Relaxed structures: Nb2W2SSe7

In Nb2W2SSe7, one Se atom in 14 (site 7 of 7) was replaced by As or Br. All runs used one cell of 24 atoms, in which the atoms and the lattice relaxed.

Nb2W2SSe7 (Pm), relaxed in PBE+D3(BJ) (VASP):
{"group": "Pm", "cell": {"a": 5.766, "b": 3.33, "c": 12.612, "beta": 90.03}, "sites": [["Nb", "1a", 0.6659, 0, 0.7491], ["Nb", "1b", 0.1671, 0.5, 0.7494], ["S", "1b", 0.1671, 0.5, 0.3721], ["Se", "1a", 0.3324, 0, 0.613], ["Se", "1a", 0.3334, 0, 0.8854], ["Se", "1a", 0.6661, 0, 0.122], ["Se", "1a", 0.6669, 0, 0.385], ["Se", "1b", 0.1674, 0.5, 0.1189], ["Se", "1b", 0.8331, 0.5, 0.8853], ["Se", "1b", 0.8335, 0.5, 0.6135], ["W", "1a", 0.3295, 0, 0.2532], ["W", "1b", 0.8376, 0.5, 0.2532]]}

As substituting for Se (site 7 of 7) in Nb2W2SSe7 (Pm), 1 in 14, relaxed in PBE+D3(BJ) (VASP):
24
Lattice="-5.7435 3.3176 0.0014 5.7435 3.3176 -0.0014 0.003 -3.3176 -12.629" pbc="T T T"
Se -0.959 -1.659 -11.14
Se -3.827 -0.005 -11.101
Se 1.917 0.005 -11.103
Se -0.953 1.659 -11.141
W 0.937 -1.659 -9.442
W -1.89 0 -9.442
W 3.854 0 -9.443
W 0.937 1.659 -9.438
S -0.957 1.659 -7.937
S 4.788 1.659 -7.941
Se 1.919 0 -7.774
Se 1.919 3.318 -7.774
Se -1.914 -0.007 -4.882
Se -4.789 1.659 -4.913
Se 0.962 1.659 -4.878
Se -1.914 3.324 -4.882
Nb -3.845 3.283 -3.169
Nb 1.898 3.352 -3.171
Nb -0.918 4.976 -3.164
Nb -0.959 1.659 -3.137
Se 0.962 1.659 -1.44
Se -1.916 3.318 -1.438
Se 3.827 3.317 -1.439
As 0.958 4.976 -1.357

Br substituting for Se (site 7 of 7) in Nb2W2SSe7 (Pm), 1 in 14, relaxed in PBE+D3(BJ) (VASP):
24
Lattice="-5.7659 3.3301 -0.0075 5.7659 3.3301 0.0075 -0.0165 -3.3301 -12.6746" pbc="T T T"
Se -0.985 -1.665 -11.147
Se -3.858 0.001 -11.11
Se 1.908 -0.001 -11.102
Se -0.986 1.665 -11.143
W -1.92 -0.002 -9.451
W 0.915 -1.665 -9.45
W 3.846 0.002 -9.443
W 0.918 1.665 -9.448
S -0.984 1.665 -7.952
S 4.783 1.665 -7.942
Se 1.898 -0.003 -7.785
Se 1.898 3.333 -7.785
Se -1.912 0.003 -4.941
Se 0.961 1.665 -4.931
Se -1.912 3.328 -4.941
Se -4.8 1.665 -4.832
Nb -0.958 1.665 -3.209
Nb 1.976 3.248 -3.204
Nb -3.79 3.412 -3.212
Nb -1.053 4.995 -3.207
Se 0.954 1.665 -1.462
Se -1.915 3.322 -1.466
Se 3.851 3.338 -1.459
Br 0.964 4.995 -1.473
